Relaxed structures: Mg3Sn2ZnO6

In Mg3Sn2ZnO6, one Sn atom in 4 (site 1 of 2) was replaced by Sb or Pb. All runs used one cell of 24 atoms, in which the atoms and the lattice relaxed.

Mg3Sn2ZnO6 (Pm), relaxed in r2SCAN+D3(BJ):
{"group": "Pm", "cell": {"a": 3.809, "b": 4.106, "c": 9.662, "beta": 90.14}, "sites": [["Mg", "1a", 0.5794, 0, 0.4794], ["Mg", "1b", 0.0966, 0.5, 0.3934], ["Mg", "1b", 0.5881, 0.5, 0.6868], ["O", "1a", 0.0765, 0, 0.3979], ["O", "1a", 0.0993, 0, 0.9837], ["O", "1a", 0.5779, 0, 0.6883], ["O", "1b", 0.0699, 0.5, 0.1843], ["O", "1b", 0.0914, 0.5, 0.7689], ["O", "1b", 0.5881, 0.5, 0.4769], ["Sn", "1a", 0.8251, 0, 0.1761], ["Sn", "1b", 0.342, 0.5, 0.9913], ["Zn", "1a", 0.0658, 0, 0.773]]}

Mg3Sn2ZnO6 (Pm), relaxed in HSE06+D3(BJ):
{"group": "Pm", "cell": {"a": 3.766, "b": 4.092, "c": 9.618, "beta": 90.1}, "sites": [["Mg", "1a", 0.5792, 0, 0.4793], ["Mg", "1b", 0.097, 0.5, 0.3927], ["Mg", "1b", 0.588, 0.5, 0.6863], ["O", "1a", 0.0766, 0, 0.3968], ["O", "1a", 0.1008, 0, 0.9846], ["O", "1a", 0.577, 0, 0.6875], ["O", "1b", 0.0688, 0.5, 0.1842], ["O", "1b", 0.0912, 0.5, 0.7699], ["O", "1b", 0.5887, 0.5, 0.4768], ["Sn", "1a", 0.8242, 0, 0.1764], ["Sn", "1b", 0.3431, 0.5, 0.9916], ["Zn", "1a", 0.0653, 0, 0.7739]]}

Sb substituting for Sn (site 1 of 2) in Mg3Sn2ZnO6 (Pm), 1 in 4, relaxed in r2SCAN+D3(BJ):
24
Lattice="-3.6222 4.162 0.6852 -3.6222 -4.162 0.6852 5.731 0 9.091" pbc="T T T"
Sb -2.761 -2.081 0.543
Sn -2.338 2.081 0.56
O -3.257 0.09 0.793
O -6.879 -0.09 1.478
Zn 0.8 0.028 2.159
Zn -2.822 -0.028 2.844
O -2.73 2.081 2.827
O -2.708 -2.081 3.066
Mg -0.754 -2.081 3.363
O -0.816 0.001 3.367
Mg -0.788 2.081 3.408
O -4.438 -0.001 4.053
O -0.366 -2.081 5.346
Mg -0.429 -0.002 5.345
O -0.411 2.081 5.385
Mg 1.616 2.081 5.813
Mg 1.599 -2.081 5.907
O 1.533 0.015 5.865
Mg -4.051 0.002 6.03
O -2.089 -0.015 6.55
O 2.001 2.081 7.8
O 1.962 -2.081 7.851
Sn 1.063 0.159 8.158
Sn 1.063 4.003 8.158

Sb substituting for Sn (site 1 of 2) in Mg3Sn2ZnO6 (Pm), 1 in 4, relaxed in rVV10:
24
Lattice="-3.5339 4.2729 0.6609 -3.5339 -4.2729 0.6609 5.755 0 9.6341" pbc="T T T"
Sb -2.685 -2.136 0.586
Sn -2.358 2.136 0.596
O -3.197 0.046 0.886
O -6.731 -0.046 1.547
Zn 0.82 -0.005 2.255
Zn -2.714 0.005 2.916
O -2.607 2.136 2.95
O -2.619 -2.136 2.998
Mg -0.684 -2.136 3.561
O -0.73 -0.001 3.583
Mg -0.689 2.136 3.59
O -4.264 0.001 4.244
O -0.294 -2.136 5.568
Mg -0.343 -0.002 5.562
O -0.31 2.136 5.587
Mg 1.671 -2.136 6.239
Mg -3.877 0.002 6.222
O 1.588 0.005 6.18
Mg 1.675 2.136 6.178
O -1.946 -0.005 6.841
O 2.122 -2.136 8.221
O 2.078 2.136 8.174
Sn 1.183 0.105 8.53
Sn 1.183 4.168 8.53

Pb substituting for Sn (site 1 of 2) in Mg3Sn2ZnO6 (Pm), 1 in 4, relaxed in r2SCAN+D3(BJ):
24
Lattice="-3.6727 4.121 0.7466 -3.6727 -4.121 0.7466 5.6161 0 8.9197" pbc="T T T"
Pb -2.259 -2.06 0.579
Sn -2.369 2.06 0.554
O -3.325 0.113 0.85
O -6.998 -0.113 1.597
Zn 0.665 0.006 2.124
Zn -3.008 -0.006 2.871
O -2.919 2.06 2.904
O -2.885 -2.06 2.975
Mg -0.904 -2.06 3.399
O -0.953 -0.003 3.352
Mg -0.918 2.06 3.353
O -4.626 0.003 4.099
Mg -0.541 0.005 5.328
O -0.508 2.06 5.343
O -0.499 -2.06 5.366
Mg 1.531 -2.06 5.776
O 1.452 0.003 5.778
Mg 1.531 2.06 5.822
Mg -4.214 -0.005 6.075
O -2.221 -0.003 6.525
O 1.858 -2.06 7.751
O 1.82 2.06 7.835
Sn 0.99 -0.047 8.055
Sn -2.683 0.047 8.802

Pb substituting for Sn (site 1 of 2) in Mg3Sn2ZnO6 (Pm), 1 in 4, relaxed in rVV10:
24
Lattice="-3.6399 4.2107 0.7484 -3.6399 -4.2107 0.7484 5.6445 0 9.328" pbc="T T T"
Pb -2.253 -2.105 0.611
Sn -2.317 2.105 0.569
O -3.317 0.134 0.888
O -6.957 -0.134 1.637
Zn 0.662 -0.003 2.197
Zn -2.978 0.003 2.946
O -2.853 -2.105 3.047
O -2.877 2.105 3.005
O -0.915 -0.001 3.522
Mg -0.881 2.105 3.527
Mg -0.87 -2.105 3.561
O -4.555 0.001 4.271
Mg -0.494 0.004 5.51
O -0.46 2.105 5.537
O -0.455 -2.105 5.553
Mg 1.577 -2.105 6.049
O 1.497 0.005 6.024
Mg 1.58 2.105 6.084
Mg -4.134 -0.004 6.259
O -2.143 -0.005 6.773
O 1.913 -2.105 8.051
O 1.9 2.105 8.123
Sn 1.028 -0.031 8.375
Sn -2.612 0.031 9.123

Pb substituting for Sn (site 1 of 2) in Mg3Sn2ZnO6 (Pm), 1 in 4, relaxed in HSE06+D3(BJ):
24
Lattice="-3.6324 4.1052 0.7387 -3.6324 -4.1052 0.7387 5.5656 0 8.8794" pbc="T T T"
Sn -2.335 2.053 0.546
Pb -2.238 -2.053 0.564
O -3.284 0.113 0.833
O -6.916 -0.113 1.571
Zn 0.658 0.007 2.107
Zn -2.974 -0.007 2.846
O -2.853 -2.053 2.947
O -2.886 2.053 2.874
O -0.94 -0.002 3.342
Mg -0.904 2.053 3.34
Mg -0.889 -2.053 3.382
O -4.572 0.002 4.081
O -0.486 -2.053 5.337
Mg -0.53 0.005 5.301
O -0.494 2.053 5.316
Mg 1.523 -2.053 5.756
O 1.445 0.003 5.761
Mg 1.524 2.053 5.799
Mg -4.163 -0.005 6.04
O -2.187 -0.003 6.5
O 1.833 -2.053 7.719
O 1.811 2.053 7.796
Sn 0.984 -0.041 8.013
Sn -2.648 0.041 8.752
